Relaxed structures: Sn3S4Se2

In Sn3S4Se2, every Sn atom was replaced by Ge, Zr or Hf. Each began in the structure of Sn3S4Se2, and the atoms and the lattice relaxed within its symmetry.

Ge3S4Se2 (P-3m1), relaxed in PBE+D3(BJ):
{"group": "P-3m1", "cell": {"a": 3.469, "c": 17.546}, "sites": [["Ge", "1a", 0, 0, 0], ["Ge", "2c", 0, 0, 0.338], ["S", "2d", "1/3", "2/3", 0.2589], ["S", "2d", "1/3", "2/3", 0.5834], ["Se", "2d", "1/3", "2/3", 0.9112]]}

Zr3S4Se2 (P-3m1), relaxed in PBE+D3(BJ):
{"group": "P-3m1", "cell": {"a": 3.665, "c": 17.497}, "sites": [["S", "2d", "1/3", "2/3", 0.2544], ["S", "2d", "1/3", "2/3", 0.5802], ["Se", "2d", "1/3", "2/3", 0.9068], ["Zr", "1a", 0, 0, 0], ["Zr", "2c", 0, 0, 0.3372]]}

Hf3S4Se2 (P-3m1), relaxed in PBE+D3(BJ):
{"group": "P-3m1", "cell": {"a": 3.642, "c": 17.633}, "sites": [["Hf", "1a", 0, 0, 0], ["Hf", "2c", 0, 0, 0.3372], ["S", "2d", "1/3", "2/3", 0.2554], ["S", "2d", "1/3", "2/3", 0.5812], ["Se", "2d", "1/3", "2/3", 0.9082]]}

Ge3S4Se2 (P-3m1), held on the lattice of Sn3S4Se2, relaxed in PBE+D3(BJ):
{"group": "P-3m1", "cell": {"a": 3.726, "c": 17.622}, "sites": [["Ge", "1a", 0, 0, 0], ["Ge", "2c", 0, 0, 0.3287], ["S", "2d", "1/3", "2/3", 0.2536], ["S", "2d", "1/3", "2/3", 0.5967], ["Se", "2d", "1/3", "2/3", 0.9156]]}
